Relaxed structures: B4P2AsSb

Hydrostatic pressure was applied to B4P2AsSb. The atoms and the lattice relaxed at each pressure.

B4P2AsSb (Amm2), relaxed in PBEsol (VASP):
{"group": "Amm2", "cell": {"a": 3.362, "b": 6.733, "c": 9.573}, "sites": [["As", "2a", 0, 0, 0.9984], ["B", "2b", 0.5, 0, 0.1306], ["B", "2b", 0.5, 0, 0.644], ["B", "4d", 0, 0.24, 0.863], ["P", "4e", 0.5, 0.2475, 0.7502], ["Sb", "2a", 0, 0, 0.5007]]}

B4P2AsSb (Amm2), relaxed in AM05 (Quantum ESPRESSO):
{"group": "Amm2", "cell": {"a": 3.358, "b": 6.725, "c": 9.557}, "sites": [["As", "2a", 0, 0, 0.9985], ["B", "2b", 0.5, 0, 0.1307], ["B", "2b", 0.5, 0, 0.6435], ["B", "4d", 0, 0.2405, 0.8632], ["P", "4e", 0.5, 0.2475, 0.7502], ["Sb", "2a", 0, 0, 0.5007]]}

B4P2AsSb (Amm2), at 2.5 GPa, relaxed in r2SCAN (VASP):
{"group": "Amm2", "cell": {"a": 3.352, "b": 6.715, "c": 9.549}, "sites": [["As", "2a", 0, 0, 0.9984], ["B", "2b", 0.5, 0, 0.1304], ["B", "2b", 0.5, 0, 0.6438], ["B", "4d", 0, 0.24, 0.8632], ["P", "4e", 0.5, 0.2471, 0.7502], ["Sb", "2a", 0, 0, 0.5008]]}

B4P2AsSb (Amm2), at 2.5 GPa, relaxed in PBEsol (VASP):
{"group": "Amm2", "cell": {"a": 3.342, "b": 6.695, "c": 9.518}, "sites": [["As", "2a", 0, 0, 0.9984], ["B", "2b", 0.5, 0, 0.1307], ["B", "2b", 0.5, 0, 0.6442], ["B", "4d", 0, 0.2399, 0.8628], ["P", "4e", 0.5, 0.2477, 0.7502], ["Sb", "2a", 0, 0, 0.5007]]}

B4P2AsSb (Amm2), at 2.5 GPa, relaxed in AM05 (Quantum ESPRESSO):
{"group": "Amm2", "cell": {"a": 3.339, "b": 6.687, "c": 9.503}, "sites": [["As", "2a", 0, 0, 0.9985], ["B", "2b", 0.5, 0, 0.1308], ["B", "2b", 0.5, 0, 0.6437], ["B", "4d", 0, 0.2404, 0.863], ["P", "4e", 0.5, 0.2477, 0.7501], ["Sb", "2a", 0, 0, 0.5007]]}

B4P2AsSb (Amm2), at 5 GPa, relaxed in r2SCAN (VASP):
{"group": "Amm2", "cell": {"a": 3.334, "b": 6.679, "c": 9.499}, "sites": [["As", "2a", 0, 0, 0.9984], ["B", "2b", 0.5, 0, 0.1305], ["B", "2b", 0.5, 0, 0.6439], ["B", "4d", 0, 0.2399, 0.8631], ["P", "4e", 0.5, 0.2473, 0.7502], ["Sb", "2a", 0, 0, 0.5007]]}

B4P2AsSb (Amm2), at 5 GPa, relaxed in PBEsol (VASP):
{"group": "Amm2", "cell": {"a": 3.325, "b": 6.66, "c": 9.467}, "sites": [["As", "2a", 0, 0, 0.9985], ["B", "2b", 0.5, 0, 0.1308], ["B", "2b", 0.5, 0, 0.6444], ["B", "4d", 0, 0.2398, 0.8627], ["P", "4e", 0.5, 0.2479, 0.7501], ["Sb", "2a", 0, 0, 0.5007]]}

B4P2AsSb (Amm2), at 5 GPa, relaxed in AM05 (Quantum ESPRESSO):
{"group": "Amm2", "cell": {"a": 3.321, "b": 6.652, "c": 9.452}, "sites": [["As", "2a", 0, 0, 0.9985], ["B", "2b", 0.5, 0, 0.1309], ["B", "2b", 0.5, 0, 0.6439], ["B", "4d", 0, 0.2404, 0.8629], ["P", "4e", 0.5, 0.2479, 0.7501], ["Sb", "2a", 0, 0, 0.5007]]}

B4P2AsSb (Amm2), at 7.5 GPa, relaxed in r2SCAN (VASP):
{"group": "Amm2", "cell": {"a": 3.317, "b": 6.646, "c": 9.451}, "sites": [["As", "2a", 0, 0, 0.9984], ["B", "2b", 0.5, 0, 0.1306], ["B", "2b", 0.5, 0, 0.6441], ["B", "4d", 0, 0.2398, 0.8629], ["P", "4e", 0.5, 0.2474, 0.7501], ["Sb", "2a", 0, 0, 0.5007]]}

B4P2AsSb (Amm2), at 7.5 GPa, relaxed in PBEsol (VASP):
{"group": "Amm2", "cell": {"a": 3.308, "b": 6.627, "c": 9.42}, "sites": [["As", "2a", 0, 0, 0.9985], ["B", "2b", 0.5, 0, 0.1308], ["B", "2b", 0.5, 0, 0.6446], ["B", "4d", 0, 0.2398, 0.8626], ["P", "4e", 0.5, 0.2481, 0.7501], ["Sb", "2a", 0, 0, 0.5006]]}

B4P2AsSb (Amm2), at 7.5 GPa, relaxed in AM05 (Quantum ESPRESSO):
{"group": "Amm2", "cell": {"a": 3.304, "b": 6.618, "c": 9.404}, "sites": [["As", "2a", 0, 0, 0.9986], ["B", "2b", 0.5, 0, 0.1309], ["B", "2b", 0.5, 0, 0.6441], ["B", "4d", 0, 0.2403, 0.8628], ["P", "4e", 0.5, 0.2481, 0.7501], ["Sb", "2a", 0, 0, 0.5006]]}
